Relaxed structures: Hf2TaNb2C5

In Hf2TaNb2C5, a fraction x of the Nb atoms was replaced by W. Every composition used one cell of 10 atoms with 2 of these sites, and the atoms and the lattice relaxed.

Hf2TaNb2C5 (C2/m), relaxed in rev-vdW-DF2 (CP2K):
{"group": "C2/m", "cell": {"a": 10.599, "b": 3.191, "c": 7.831, "beta": 119.49}, "sites": [["C", "2a", 0, 0, 0], ["C", "4i", 0.0956, 0.5, 0.3994], ["C", "4i", 0.197, 0, 0.7984], ["Hf", "4i", 0.1996, 0, 0.2997], ["Nb", "4i", 0.1013, 0.5, 0.9035], ["Ta", "2c", 0, 0, 0.5]]}

Hf2TaNbWC5 (Cm), relaxed in PBEsol (VASP):
{"group": "Cm", "cell": {"a": 10.504, "b": 3.163, "c": 7.764, "beta": 119.45}, "sites": [["C", "2a", 0.0936, 0.5, 0.3943], ["C", "2a", 0.1982, 0, 0.8025], ["C", "2a", 0.3062, 0.5, 0.2], ["C", "2a", 0.404, 0, 0.6007], ["C", "2a", 0.4976, 0.5, 0.0019], ["Hf", "2a", 0.1996, 0, 0.2979], ["Hf", "2a", 0.3008, 0.5, 0.7013], ["Nb", "2a", 0.1014, 0.5, 0.9047], ["Ta", "2a", 0.0024, 0, 0.5035], ["W", "2a", 0.3961, 0, 0.0933]]}

Hf2TaNbWC5 (Cm), relaxed in rev-vdW-DF2 (CP2K):
{"group": "Cm", "cell": {"a": 10.527, "b": 3.171, "c": 7.784, "beta": 119.44}, "sites": [["C", "2a", 0.0938, 0.5, 0.3947], ["C", "2a", 0.1986, 0, 0.8014], ["C", "2a", 0.3065, 0.5, 0.2012], ["C", "2a", 0.4038, 0, 0.5999], ["C", "2a", 0.497, 0.5, 0.0023], ["Hf", "2a", 0.1992, 0, 0.2977], ["Hf", "2a", 0.3012, 0.5, 0.7013], ["Nb", "2a", 0.102, 0.5, 0.9049], ["Ta", "2a", 0.0023, 0, 0.5032], ["W", "2a", 0.3956, 0, 0.0935]]}

Hf2TaW2C5 (C2/m), relaxed in PBEsol (VASP):
{"group": "C2/m", "cell": {"a": 10.492, "b": 3.139, "c": 7.755, "beta": 119.77}, "sites": [["C", "2a", 0, 0, 0], ["C", "4i", 0.0933, 0.5, 0.3938], ["C", "4i", 0.1959, 0, 0.8004], ["Hf", "4i", 0.1985, 0, 0.2952], ["Ta", "2c", 0, 0, 0.5], ["W", "4i", 0.1091, 0.5, 0.9039]]}

Hf2TaW2C5 (C2/m), relaxed in rev-vdW-DF2 (CP2K):
{"group": "C2/m", "cell": {"a": 10.502, "b": 3.145, "c": 7.771, "beta": 119.75}, "sites": [["C", "2a", 0, 0, 0], ["C", "4i", 0.0933, 0.5, 0.3943], ["C", "4i", 0.1959, 0, 0.7997], ["Hf", "4i", 0.198, 0, 0.2951], ["Ta", "2c", 0, 0, 0.5], ["W", "4i", 0.1095, 0.5, 0.9041]]}
